MoAlO2 (R-3m)

This crystal was built from MoGaO2 (R-3m) by replacing Ga by Al.

Structure relaxed by r2SCAN in the program VASP. Also run on that structure: the hybrid HSE06 (VASP). Relaxed separately: the machine-learned potential PET-MAD-S 1.6.

Computing times, on virtual CPUs of a shared Intel Xeon server
Method | k-points | One run
r2SCAN (VASP) | 14×14×14 | not given
rSCAN (VASP) | 14×14×14 | not given
TASK (VASP) | 14×14×14 | not given
HSE06 (VASP) | 12×12×12 | not given
PET-MAD-S 1.6 | n/a | under 1 s on 1 CPU
PBEsol+DMFT (w2dynamics) | 16×16×16 | 9.3 min on 8 CPUs
One run is the wall time to compute the 4-atom cell from scratch, at fixed geometry with those k-points, plus any analysis of its bands, orbitals and charges, which differs between methods. HSE06 (VASP) takes its exact exchange from every second k-point along each axis. DMFT's k-points and times are for primitive cells, which can have fewer atoms, and one run covers its bands and all the iterations of its loop.

The Fermi velocity is from interpolated bands, which at times puts it 10 to 20% too low. HSE06 tends to make a metal's bands too wide and its moments too large, so a GGA is often nearer to measurement. The density of states is a broadened average over interpolated bands, and can be 20% or more from the value at the Fermi level itself.

The crystal is trigonal, R-3m (No. 166, hexagonal axes), with a = 2.788 Å, c = 19.611 Å. Its sites are O 6c (0, 0, 0.0965); Al 3a (0, 0, 0); Mo 3b (0, 0, 1/2).

At 0 K, PET-MAD-S 1.6 finds it unstable, with imaginary vibration in a supercell of 16 atoms (down to 381i cm⁻¹).

Property | Method and value
Formation energy (eV/atom) | r2SCAN gives −1.704
Volume per atom (Å³) | r2SCAN gives 11.00, PET-MAD-S 1.6 gives 11.13
Bulk modulus (GPa) | PET-MAD-S 1.6 gives 241
Density of states at E_F (states/eV per atom) | r2SCAN gives 0.26, HSE06 gives 0.18
Mean Fermi velocity (10⁵ m/s) | r2SCAN gives 6.7, HSE06 gives 8.7

It has no band gap in r2SCAN, and the states at the Fermi level are mainly Mo d. It has none in HSE06 either. RPA@r2SCAN in the program VASP has no result, as it didn't converge within the allowed steps. Dynamical mean-field theory (PBEsol+DMFT in w2dynamics; U = 3.7 eV and J = 0.53 eV on Mo d; a static U of 8 eV on O p) describes the paramagnet at 600 K. Such results depend on U and J, and some true Mott insulators stay metals. The paramagnet is a Fermi liquid. It has a mass enhancement of 1.1 and no large unscreened d moment.